Relaxed structures: ZnV2O6

Films of ZnV2O6 with (110) faces were cut to different thicknesses. Each has the bulk's composition, and bare surfaces. Indices refer to the conventional cell of the ordered crystal (Amm2). The in-plane lattice was held at the bulk's, and all atoms relaxed.

ZnV2O6 (Amm2), relaxed in PBEsol (our DFT code):
{"group": "Amm2", "cell": {"a": 5.136, "b": 5.359, "c": 9.691}, "sites": [["O", "2a", 0, 0, 0.8013], ["O", "2b", 0.5, 0, 0.3467], ["O", "8f", 0.2427, 0.2247, 0.5678], ["V", "2a", 0, 0, 0.6317], ["V", "2b", 0.5, 0, 0.5091], ["Zn", "2a", 0, 0, 0.9991]]}

ZnV2O6 (Amm2), relaxed in PBEsol+U (SIESTA):
{"group": "Amm2", "cell": {"a": 5.172, "b": 5.39, "c": 9.72}, "sites": [["O", "2a", 0, 0, 0.8022], ["O", "2b", 0.5, 0, 0.3445], ["O", "8f", 0.2434, 0.2249, 0.5681], ["V", "2a", 0, 0, 0.6319], ["V", "2b", 0.5, 0, 0.5078], ["Zn", "2a", 0, 0, 0.0006]]}

The (110) surface of ZnV2O6 (Amm2), 3.7 Å film, relaxed in PBEsol (our DFT code):
18
Lattice="9.6906 0 0 0 7.4227 0 0 0 15.0958" pbc="T T F"
O 0.471 6.62 6.373
O 5.858 3.311 6.502
O 0.748 3.791 6.577
O 3.076 5.371 6.597
O 5.346 0.339 6.656
O 3.251 2.069 6.871
V 1.435 5.27 6.958
V 4.818 1.896 7.061
Zn 4.641 6.154 7.176
Zn 9.487 2.889 7.92
V 9.663 7.147 8.035
V 6.281 3.773 8.137
O 8.096 6.974 8.225
O 0.501 1.282 8.44
O 7.921 3.672 8.499
O 5.594 5.253 8.519
O 1.012 5.732 8.594
O 5.316 2.423 8.723

The (110) surface of ZnV2O6 (Amm2), 5.6 Å film, relaxed in PBEsol (our DFT code):
27
Lattice="9.6906 0 0 0 7.4227 0 0 0 16.9498" pbc="T T F"
O 5.59 0.153 6.236
O 0.455 3.99 6.608
O 2.965 5.27 6.552
Zn 4.579 6.09 6.681
O 0.557 6.859 6.67
O 5.51 3.215 6.785
V 4.966 1.524 7.048
V 1.322 5.359 7.009
O 3.391 1.324 7.191
O 0.885 1.556 8.231
O 5.593 5.369 8.213
V 6.102 3.555 8.475
O 7.728 3.555 8.475
Zn 9.629 3.555 8.475
V 0.136 7.266 8.475
O 8.254 7.266 8.475
O 5.593 1.74 8.737
O 0.885 5.553 8.719
O 3.391 5.785 9.759
V 1.322 1.75 9.941
V 4.966 5.585 9.902
O 5.51 3.894 10.165
O 0.557 0.25 10.28
Zn 4.579 1.02 10.269
O 0.455 3.119 10.342
O 2.965 1.839 10.398
O 5.59 6.956 10.714

The (110) surface of ZnV2O6 (Amm2), 5.6 Å film, relaxed in r2SCAN (our DFT code):
27
Lattice="9.6461 0 0 0 7.443 0 0 0 16.9498" pbc="T T F"
O 5.567 0.164 6.226
O 2.958 5.29 6.541
O 0.45 4.022 6.579
Zn 4.593 6.082 6.671
O 0.554 6.9 6.667
O 5.456 3.227 6.796
V 1.312 5.386 6.977
V 4.939 1.517 7.053
O 3.374 1.283 7.225
O 5.595 5.392 8.217
O 0.851 1.575 8.259
V 6.079 3.564 8.475
O 7.701 3.564 8.475
Zn 9.608 3.564 8.475
V 0.117 7.286 8.475
O 8.195 7.286 8.475
O 5.595 1.737 8.733
O 0.851 5.554 8.691
O 3.374 5.845 9.725
V 4.939 5.612 9.897
V 1.312 1.742 9.973
O 5.456 3.901 10.154
O 0.554 0.228 10.283
Zn 4.593 1.046 10.279
O 2.958 1.838 10.409
O 0.45 3.106 10.371
O 5.567 6.965 10.724

The (110) surface of ZnV2O6 (Amm2), 5.6 Å film, relaxed in PBEsol+U (SIESTA):
27
Lattice="9.719 0 0 0 7.4701 0 0 0 16.9498" pbc="T T F"
O 5.629 0.166 6.21
O 2.992 5.226 6.493
O 0.434 4.018 6.596
Zn 4.557 6.154 6.725
O 0.613 6.913 6.664
O 5.341 3.214 6.845
V 1.348 5.374 6.988
V 4.965 1.455 7.121
O 3.434 1.034 7.451
O 0.908 1.588 8.234
O 5.718 5.452 8.186
V 6.07 3.577 8.475
O 7.713 3.577 8.475
Zn 9.631 3.577 8.475
V 0.175 7.312 8.475
O 8.307 7.312 8.475
O 0.908 5.567 8.716
O 5.718 1.703 8.764
O 3.434 6.121 9.498
V 4.965 5.7 9.828
V 1.348 1.78 9.962
O 5.341 3.941 10.105
Zn 4.557 1 10.224
O 0.613 0.242 10.285
O 0.434 3.136 10.354
O 2.992 1.928 10.457
O 5.629 6.989 10.74

The (110) surface of ZnV2O6 (Amm2), 7.4 Å film, relaxed in PBEsol (our DFT code):
36
Lattice="9.6906 0 0 0 7.4227 0 0 0 18.8038" pbc="T T F"
O 5.118 0.339 6.044
O 3.017 2.035 6.047
O 5.645 3.281 6.185
V 4.533 1.873 6.487
O 3.025 5.028 6.692
Zn 4.421 6.23 6.744
O 0.799 3.439 7.416
O 0.486 6.242 7.538
V 1.605 4.888 7.613
O 6.063 5.478 7.713
V 6.011 3.713 7.857
O 4.778 2.257 8.23
O 7.501 3.134 8.23
Zn 9.282 2.654 8.641
O 4.026 6.741 8.877
O 0.367 0.943 9.221
O 1.803 5.224 9.301
V 0.503 6.566 9.323
V 5.348 6.032 9.48
O 6.648 7.374 9.503
O 5.212 4.232 9.582
O 8.871 5.857 9.927
Zn 4.437 2.521 10.162
O 2.655 2.041 10.574
O 9.623 2.918 10.574
V 1.165 1.462 10.947
O 1.218 7.12 11.09
V 6.45 0.287 11.191
O 5.331 6.355 11.266
O 5.644 1.736 11.388
O 7.87 0.147 12.112
Zn 9.266 6.367 12.06
V 9.378 3.302 12.316
O 0.8 1.894 12.619
O 7.863 3.14 12.757
O 0.273 4.836 12.76

The (110) surface of ZnV2O6 (Amm2), 7.4 Å film, relaxed in r2SCAN (our DFT code):
36
Lattice="9.6461 0 0 0 7.443 0 0 0 18.8038" pbc="T T F"
O 5.091 0.365 6.04
O 2.985 2.04 6.02
O 5.606 3.309 6.179
V 4.492 1.893 6.477
O 3.036 5.018 6.707
Zn 4.414 6.249 6.708
O 0.813 3.419 7.436
O 0.494 6.221 7.549
V 1.615 4.867 7.624
O 6.04 5.504 7.7
V 5.977 3.738 7.851
O 4.731 2.293 8.222
O 7.458 3.144 8.226
Zn 9.232 2.621 8.643
O 4.012 6.789 8.861
O 0.36 0.909 9.225
O 1.807 5.207 9.316
V 0.504 6.551 9.338
V 5.327 6.081 9.466
O 6.63 7.425 9.487
O 5.183 4.28 9.579
O 8.835 5.843 9.943
Zn 4.408 2.568 10.161
O 2.635 2.045 10.578
O 9.554 2.896 10.582
V 1.154 1.451 10.953
O 1.217 7.128 11.103
V 6.438 0.323 11.179
O 5.318 6.411 11.255
O 5.636 1.77 11.368
O 7.859 0.171 12.097
Zn 9.237 6.383 12.096
V 9.315 3.296 12.327
O 0.783 1.88 12.625
O 7.808 3.149 12.783
O 0.268 4.824 12.763
